Computed properties of Cu2Al2Se3S (Pm)

Cu2Al2Se3S was derived from CuAlSe2 (P42/m) by replacing 25% of the Se by S in an ordered pattern.

r2SCAN: meta-GGA DFT (our DFT code), gave the structure
HSE06: hybrid DFT (VASP), at the r2SCAN geometry
PBEsol: plane-wave DFT (our DFT code), relaxed for itself
PBEsol+D3(BJ)+SOC: plane-wave DFT (GPAW), at the r2SCAN geometry

Computing times, on virtual CPUs of a shared AMD EPYC server
Method | k-points | One run
r2SCAN (our DFT code) | 5×5×5 | 88 s on 1 CPU
PBEsol (our DFT code) | 5×5×5 | 52 s on 1 CPU
PBEsol+D3(BJ)+SOC (GPAW) | 5×5×5 | not given
HSE06 (VASP) | 3×3×3 | not given
DD-r2SCANH (our DFT code) | 3×3×3 | 95 s on 1 CPU
One run is the wall time to compute the 8-atom cell from scratch, at fixed geometry with those k-points, plus any analysis of its bands, orbitals and charges, which differs between methods. One run of DD-r2SCANH (our DFT code) leaves out the run for its permittivity.

The formation energy's elemental references include the S8 molecule.

The crystal is monoclinic, Pm (No. 6), with a = 5.800 Å, b = 6.095 Å, c = 5.818 Å, β = 91.6°. Its sites are Al 2c (0.003, 0.248, 0.998); Cu 1a (0.489, 0, 0.000), 1b (0.006, 1/2, 0.494); S 1a (0.189, 0, 0.775); Se 1a (0.799, 0, 0.246), 1b (0.258, 1/2, 0.203), 1b (0.755, 1/2, 0.786). Al has 1 S at 2.28 and 3 Se at 2.42 Å.

Property | Method and value
Band gap (eV) | r2SCAN gives 2.74, HSE06 gives 3.63, PBEsol gives 2.13, PBEsol+D3(BJ)+SOC gives 2.36
Formation energy (eV/atom) | r2SCAN gives −0.683, PBEsol gives −0.521
Volume per atom (Å³) | r2SCAN gives 25.70, PBEsol gives 24.14
Mean static permittivity | r2SCAN gives 5.8, PBEsol gives 7.1
Bulk modulus (GPa) | PBEsol gives 14
Harmonic-mean electron mass (m_e) | r2SCAN gives 0.661, PBEsol gives 0.782
Harmonic-mean hole mass (m_e) | r2SCAN gives 0.98, PBEsol gives 0.82

In r2SCAN the gap is indirect; the valence edge is mainly Cu d and Se p. The Bethe-Salpeter method HSE06+BSE in the program VASP has no result, as it failed a test of convergence.

At 0 K, r2SCAN finds no imaginary vibration at the zone centre.